Relaxed structures: Hf2Ti2C3N

The amount of B in Hf2Ti2C3N was varied, by putting it in place of one C atom (site 2 of 3) in cells of 32 and 16 atoms. In each cell the atoms and the lattice relaxed.

Hf2Ti2C3N (R3m), relaxed in r2SCAN (VASP):
{"group": "R3m", "cell": {"a": 3.166, "c": 30.843}, "sites": [["C", "3a", 0, 0, 0.2534], ["C", "3a", 0, 0, 0.4977], ["C", "3a", 0, 0, 0.7504], ["Hf", "3a", 0, 0, 0.3758], ["Hf", "3a", 0, 0, 0.8745], ["N", "3a", 0, 0, 0.9991], ["Ti", "3a", 0, 0, 0.1254], ["Ti", "3a", 0, 0, 0.6237]]}

B substituting for C (site 2 of 3) in Hf2Ti2C3N (R3m), 8.33% B, relaxed in PBEsol (VASP):
{"group": "R3m", "cell": {"a": 6.3, "c": 30.695}, "sites": [["B", "3a", 0, 0, 0.0034], ["C", "3a", 0, 0, 0.2466], ["C", "3a", 0, 0, 0.7493], ["C", "9b", 0.0002, 0.5001, 0.0024], ["C", "9b", 0.0008, 0.5004, 0.2462], ["C", "9b", 0.167, 0.3341, 0.0828], ["Hf", "3a", 0, 0, 0.1242], ["Hf", "3a", 0, 0, 0.6255], ["Hf", "9b", 0.0008, 0.5004, 0.1246], ["Hf", "9b", 0.1684, 0.3367, 0.958], ["N", "3a", 0, 0, 0.5014], ["N", "9b", 0.1667, 0.3334, 0.8345], ["Ti", "3a", 0, 0, 0.3748], ["Ti", "3a", 0, 0, 0.8758], ["Ti", "9b", 0.0065, 0.5033, 0.3755], ["Ti", "9b", 0.1675, 0.3349, 0.2089]]}

B substituting for C (site 2 of 3) in Hf2Ti2C3N (R3m), 16.7% B, relaxed in PBEsol (VASP):
16
Lattice="1.5724 2.7234 0 1.5724 -2.7234 0 0 -1.8156 -20.6838" pbc="T T T"
N 1.572 0.908 -20.659
Hf 1.572 -2.723 -19.312
C 1.572 -0.908 -18.041
Ti 1.572 0.908 -16.778
C 1.572 -2.723 -15.59
Hf 1.572 -0.908 -14.253
C 1.572 0.908 -12.854
Ti 1.572 -2.723 -11.722
N 1.572 -0.908 -10.442
Hf 1.572 0.908 -9.124
C 1.572 -2.723 -7.814
Ti 1.572 -0.908 -6.598
B 1.572 0.908 -5.259
Hf 1.572 -2.723 -3.748
C 1.572 -0.908 -2.393
Ti 1.572 0.908 -1.225

B substituting for C (site 2 of 3) in Hf2Ti2C3N (R3m), 16.7% B, relaxed in r2SCAN (VASP):
16
Lattice="1.5841 2.7438 0 1.5841 -2.7438 0 0 -1.8292 -20.8158" pbc="T T T"
N 1.584 0.915 -20.786
Hf 1.584 -2.744 -19.432
C 1.584 -0.915 -18.171
Ti 1.584 0.915 -16.881
C 1.584 -2.744 -15.683
Hf 1.584 -0.915 -14.346
C 1.584 0.915 -12.935
Ti 1.584 -2.744 -11.8
N 1.584 -0.915 -10.497
Hf 1.584 0.915 -9.168
C 1.584 -2.744 -7.876
Ti 1.584 -0.915 -6.626
B 1.584 0.915 -5.288
Hf 1.584 -2.744 -3.786
C 1.584 -0.915 -2.41
Ti 1.584 0.915 -1.249
